Relaxed structures: WMoN2

One point defect at a time was put into WMoN2: N vacancy (next to 3 Mo and 1 W); Mo vacancy. The perfect cell has 36 atoms. Its lattice was held, and the atoms relaxed.

WMoN2 (P3m1), relaxed in r2SCAN:
{"group": "P3m1", "cell": {"a": 2.921, "c": 6.33}, "sites": [["Mo", "1c", "2/3", "1/3", 0.6538], ["N", "1b", "1/3", "2/3", 0.4689], ["N", "1c", "2/3", "1/3", 0.9695], ["W", "1b", "1/3", "2/3", 0.1578]]}

A neutral N vacancy (next to 3 Mo and 1 W) in WMoN2 (P3m1), 36-atom cell, relaxed in r2SCAN:
{"group": "R3m", "cell": {"a": 8.763, "c": 18.99}, "sites": [["Mo", "9b", 0.2159, 0.108, 0.7672], ["Mo", "9b", 0.2208, 0.4417, 0.108], ["Mo", "9b", 0.2216, 0.1108, 0.1082], ["N", "3a", 0, 0, 0.0466], ["N", "3a", 0, 0, 0.3814], ["N", "9b", 0.2165, 0.1083, 0.8748], ["N", "9b", 0.2195, 0.1097, 0.5465], ["N", "9b", 0.2222, 0.4443, 0.8798], ["N", "18c", 0.0038, 0.3355, 0.046], ["W", "3a", 0, 0, 0.2759], ["W", "3a", 0, 0, 0.6113], ["W", "3a", 0, 0, 0.9406], ["W", "18c", 0.0003, 0.338, 0.2754]]}

A neutral Mo vacancy in WMoN2 (P3m1), 36-atom cell, relaxed in r2SCAN:
{"group": "R3m", "cell": {"a": 8.763, "c": 18.99}, "sites": [["Mo", "3a", 0, 0, 0.3378], ["Mo", "3a", 0, 0, 0.6623], ["Mo", "18c", 0.0115, 0.3385, 0.9909], ["N", "3a", 0, 0, 0.1166], ["N", "3a", 0, 0, 0.4422], ["N", "3a", 0, 0, 0.7668], ["N", "9b", 0.1062, 0.2125, 0.2681], ["N", "9b", 0.1099, 0.2198, 0.6037], ["N", "9b", 0.1107, 0.2214, 0.9351], ["N", "18c", 0.0018, 0.3337, 0.0972], ["W", "9b", 0.1011, 0.5506, 0.8297], ["W", "9b", 0.1037, 0.5518, 0.1658], ["W", "9b", 0.1109, 0.5555, 0.4978]]}
